Relaxed structures: TlNaF2

In TlNaF2, one Na atom in 7 was replaced by Mn, Zn or Pb. All runs used one cell of 28 atoms, in which the atoms and the lattice relaxed.

Mn substituting for Na in TlNaF2 (R-3m), 1 in 7, spin-polarized, relaxed in PBEsol (VASP):
{"group": "R-3", "cell": {"a": 8.972, "c": 19.308}, "sites": [["F", "6c", 0, 0, 0.2666], ["F", "18f", 0.04, 0.828, 0.9411], ["F", "18f", 0.0488, 0.8096, 0.3983], ["Mn", "3a", 0, 0, 0], ["Na", "18f", 0.047, 0.8115, 0.6668], ["Tl", "3b", 0, 0, 0.5], ["Tl", "18f", 0.0471, 0.8066, 0.1678]]}

Zn substituting for Na in TlNaF2 (R-3m), 1 in 7, relaxed in PBEsol (VASP):
{"group": "R-3", "cell": {"a": 8.969, "c": 19.205}, "sites": [["F", "6c", 0, 0, 0.2654], ["F", "18f", 0.0381, 0.208, 0.9412], ["F", "18f", 0.0475, 0.2382, 0.3982], ["Na", "18f", 0.0476, 0.2363, 0.6675], ["Tl", "3b", 0, 0, 0.5], ["Tl", "18f", 0.0468, 0.2401, 0.1648], ["Zn", "3a", 0, 0, 0]]}

Pb substituting for Na in TlNaF2 (R-3m), 1 in 7, relaxed in PBEsol (VASP) (doubtful):
{"group": "R-3", "cell": {"a": 9.123, "c": 19.65}, "sites": [["F", "6c", 0, 0, 0.2708], ["F", "18f", 0.0512, 0.2543, 0.9389], ["F", "18f", 0.0553, 0.243, 0.3997], ["Na", "18f", 0.0437, 0.2298, 0.6648], ["Pb", "3a", 0, 0, 0], ["Tl", "3b", 0, 0, 0.5], ["Tl", "18f", 0.0489, 0.2417, 0.1794]]}
